Relaxed structures: TeO2

One point defect at a time was put into TeO2: Te vacancy; Cu interstitial. The perfect cell has 24 atoms. Its lattice was held, and the atoms relaxed.

A neutral Te vacancy in TeO2 (P43212), 24-atom cell, relaxed in PBEsol (VASP):
{"group": "C2", "cell": {"a": 16.379, "b": 6.817, "c": 6.817, "beta": 114.6}, "sites": [["O", "4c", 0.0121, 0.0516, 0.3249], ["O", "4c", 0.033, 0.5006, 0.8348], ["O", "4c", 0.0946, 0.7099, 0.5532], ["O", "4c", 0.1468, 0.7837, 0.1041], ["O", "4c", 0.1505, 0.3369, 0.596], ["O", "4c", 0.1619, 0.1794, 0.1294], ["O", "4c", 0.217, 0.9754, 0.5108], ["O", "4c", 0.2303, 0.4946, 0.0021], ["Te", "2b", 0, 0.5132, 0.5], ["Te", "4c", 0.106, 0.0032, 0.5986], ["Te", "4c", 0.1352, 0.4844, 0.1035], ["Te", "4c", 0.2378, 0.9648, 0.2486]]}

A neutral Cu interstitial in TeO2 (P43212), 24-atom cell, relaxed in PBEsol (VASP):
25
Lattice="-4.8206 4.8206 0 -4.8206 -4.8206 0 4.8206 0 7.4464" pbc="T T T"
O -6.031 1.905 0.439
O -1.359 1.63 0.471
Cu -4.469 -2.123 0.823
O -3.711 -4.071 1.368
O -3.754 0.698 1.438
Te -2.503 2.267 1.924
Te -2.206 -2.392 2.029
O -0.597 -1.195 2.341
O -5.525 -1.342 2.389
O -1.831 1.108 3.313
O -1.659 -3.683 3.353
Te -4.832 -0.146 3.748
Te -0.009 0.034 3.727
O -3.405 -1.714 4.138
O -3.532 3.166 4.096
O -1.057 -0.644 5.192
O -1.086 3.99 5.217
Te -2.34 -2.358 5.628
Te -2.507 2.451 5.561
O -4.214 1.142 5.967
O 0.777 1.307 5.97
O 1.572 -1.229 6.938
O -2.999 -1.159 7.011
Te -0.076 0.246 7.347
Te -4.709 -0.089 7.38
